Relaxed structures: Mg3Y3AgZn2

One point defect at a time was put into Mg3Y3AgZn2: Y vacancy; Zn-on-Y antisite. The perfect cell has 27 atoms. Its lattice was held, and the atoms relaxed.

Mg3Y3AgZn2 (P31m), relaxed in r2SCAN (VASP):
{"group": "P31m", "cell": {"a": 7.541, "c": 4.184}, "sites": [["Ag", "1a", 0, 0, 0.9999], ["Mg", "3c", 0, 0.7535, 0.5], ["Y", "3c", 0, 0.4151, 0.0001], ["Zn", "2b", "1/3", "2/3", 0.4999]]}

Mg3Y3AgZn2 (P31m), relaxed in PBEsol (VASP):
{"group": "P31m", "cell": {"a": 7.475, "c": 4.139}, "sites": [["Ag", "1a", 0, 0, 0.9999], ["Mg", "3c", 0, 0.7519, 0.5], ["Y", "3c", 0, 0.4146, 0.0001], ["Zn", "2b", "1/3", "2/3", 0.4999]]}

Mg3Y3AgZn2 (started in P31m), relaxed in BEEF-vdW (VASP):
{"group": "P-62m", "cell": {"a": 7.59, "c": 4.21}, "sites": [["Ag", "1a", 0, 0, 0], ["Mg", "3g", 0, 0.7517, 0.5], ["Y", "3f", 0, 0.4153, 0], ["Zn", "2d", "1/3", "2/3", 0.5]]}

A neutral Y vacancy in Mg3Y3AgZn2 (P31m), 27-atom cell, relaxed in r2SCAN (VASP):
26
Lattice="-3.7706 6.5308 4.1844 -3.7706 -6.5308 4.1844 7.5411 0 4.1844" pbc="T T T"
Mg -1.808 0 2.068
Y -1.545 -2.63 4.188
Ag 0.026 0 4.186
Y -1.545 2.63 4.188
Y 3.098 0 4.286
Mg -2.785 -4.958 6.225
Zn -3.756 -2.229 6.157
Zn -3.756 2.229 6.157
Mg -2.785 4.958 6.225
Zn 3.805 -2.193 6.285
Mg 0.889 -1.589 6.32
Mg 0.889 1.589 6.32
Zn 3.805 2.193 6.285
Zn -0.016 -4.335 6.39
Mg -1.956 0 6.394
Zn -0.016 4.335 6.39
Y 2.208 -3.836 8.335
Y 3.177 0 8.291
Y 2.208 3.836 8.335
Y -1.608 -2.768 8.389
Ag -0.01 0 8.422
Y -1.608 2.768 8.389
Mg -1.991 0 10.377
Mg 0.99 -1.604 10.463
Mg 0.99 1.604 10.463
Ag -0.029 0 12.496

A neutral Y vacancy in Mg3Y3AgZn2 (P31m), 27-atom cell, relaxed in PBEsol (VASP):
26
Lattice="-3.7373 6.4733 4.1391 -3.7373 -6.4733 4.1391 7.4747 0 4.1391" pbc="T T T"
Mg -1.813 0 2.066
Y -1.511 -2.587 4.133
Ag 0.049 0 4.13
Y -1.511 2.587 4.133
Y 3.084 0 4.235
Mg -2.743 -4.922 6.109
Zn -3.706 -2.216 6.09
Zn -3.706 2.216 6.09
Mg -2.743 4.922 6.109
Zn 3.764 -2.169 6.245
Zn 3.764 2.169 6.245
Zn -0.016 -4.285 6.294
Mg 0.893 -1.575 6.257
Mg -1.944 0 6.35
Mg 0.893 1.575 6.257
Zn -0.016 4.285 6.294
Y 3.142 0 8.226
Y 2.165 -3.798 8.254
Y -1.582 -2.761 8.297
Y -1.582 2.761 8.297
Y 2.165 3.798 8.254
Ag 0.011 0 8.35
Mg -2.022 0 10.21
Mg 0.993 -1.598 10.391
Mg 0.993 1.598 10.391
Ag -0.122 0 12.341

A neutral Y vacancy in Mg3Y3AgZn2 (P31m), 27-atom cell, relaxed in BEEF-vdW (VASP):
26
Lattice="-3.7949 6.5729 4.2104 -3.7949 -6.5729 4.2104 7.5898 0 4.2104" pbc="T T T"
Mg 0.975 -1.606 2.084
Mg -1.834 0 2.071
Mg 0.975 1.606 2.084
Y -1.585 -2.65 4.232
Ag 0.001 0 4.225
Y -1.585 2.65 4.232
Y 3.121 0 4.306
Zn -3.801 -2.213 6.243
Zn -3.801 2.213 6.243
Zn 3.833 -2.204 6.314
Mg 0.911 -1.622 6.346
Mg 0.911 1.622 6.346
Zn 3.833 2.204 6.314
Zn -0.014 -4.39 6.387
Mg -1.988 0 6.445
Zn -0.014 4.39 6.387
Y 3.195 0 8.334
Y 2.229 -3.859 8.383
Y -1.595 -2.796 8.431
Y -1.595 2.796 8.431
Y 2.229 3.859 8.383
Ag 0.002 0 8.457
Mg -1.988 0 10.446
Mg 0.995 -1.636 10.514
Mg 0.995 1.636 10.514
Ag 0.036 0 12.581

A neutral Zn-on-Y antisite in Mg3Y3AgZn2 (P31m), 27-atom cell, relaxed in r2SCAN (VASP):
27
Lattice="-3.7706 6.5308 4.1844 -3.7706 -6.5308 4.1844 7.5411 0 4.1844" pbc="T T T"
Mg -1.833 0 2.048
Mg 0.935 -1.601 2.105
Mg 0.935 1.601 2.105
Y -1.606 -2.693 4.221
Ag -0.042 0 4.192
Y 3.114 0 4.2
Y -1.606 2.693 4.221
Zn -0.017 -4.426 6.221
Mg 0.923 -1.609 6.248
Mg 0.923 1.609 6.248
Zn -0.017 4.426 6.221
Zn 3.794 -2.18 6.277
Zn -3.792 -2.141 6.319
Zn -3.792 2.141 6.319
Zn 3.794 2.18 6.277
Mg -1.93 0 6.411
Y 2.188 -3.808 8.345
Y 3.185 0 8.349
Y 2.188 3.808 8.345
Y -1.544 -2.728 8.354
Ag -7.45 0 8.367
Zn -4.463 0 8.371
Ag 0.079 0 8.374
Y -1.544 2.728 8.354
Mg -1.896 0 10.382
Mg 0.966 -1.6 10.483
Mg 0.966 1.6 10.483

A neutral Zn-on-Y antisite in Mg3Y3AgZn2 (P31m), 27-atom cell, relaxed in PBEsol (VASP):
27
Lattice="-3.7373 6.4733 4.1391 -3.7373 -6.4733 4.1391 7.4747 0 4.1391" pbc="T T T"
Mg 0.929 -1.596 2.07
Mg 0.929 1.596 2.07
Ag -0.045 0 4.143
Y 3.086 0 4.127
Y -1.595 -2.655 4.176
Y -1.595 2.655 4.176
Zn -0.008 -4.377 6.135
Zn -0.008 4.377 6.135
Zn 3.754 -2.147 6.209
Mg 0.93 -1.6 6.175
Mg 5.636 0 6.165
Mg 0.93 1.6 6.175
Zn 3.754 2.147 6.209
Zn -3.757 -2.128 6.266
Zn -3.757 2.128 6.266
Mg -1.917 0 6.356
Y 2.161 -3.771 8.255
Y -1.51 -2.707 8.26
Ag -7.417 0 8.272
Zn -4.438 0 8.308
Ag 0.09 0 8.286
Y 3.157 0 8.281
Y -1.51 2.707 8.26
Y 2.161 3.771 8.255
Mg -1.885 0 10.256
Mg 0.963 -1.598 10.382
Mg 0.963 1.598 10.382

A neutral Zn-on-Y antisite in Mg3Y3AgZn2 (P31m), 27-atom cell, relaxed in BEEF-vdW (VASP):
27
Lattice="-3.7949 6.5729 4.2104 -3.7949 -6.5729 4.2104 7.5898 0 4.2104" pbc="T T T"
Mg 0.943 -1.629 2.131
Mg 0.943 1.629 2.131
Y -1.619 -2.709 4.245
Ag -0.052 0 4.221
Y 3.125 0 4.243
Y -1.619 2.709 4.245
Zn -0.015 -4.433 6.297
Zn -3.82 -2.167 6.33
Zn 3.817 -2.195 6.308
Mg 0.93 -1.635 6.29
Mg 5.731 0 6.265
Mg 0.93 1.635 6.29
Zn -3.82 2.167 6.33
Zn 3.817 2.195 6.308
Zn -0.015 4.433 6.297
Mg -1.953 0 6.432
Y 2.21 -3.834 8.396
Y -1.565 -2.744 8.411
Ag -7.494 0 8.419
Zn -4.42 0 8.413
Ag 0.064 0 8.425
Y 3.202 0 8.377
Y -1.565 2.744 8.411
Y 2.21 3.834 8.396
Mg 0.977 -1.628 10.534
Mg -1.917 0 10.473
Mg 0.977 1.628 10.534
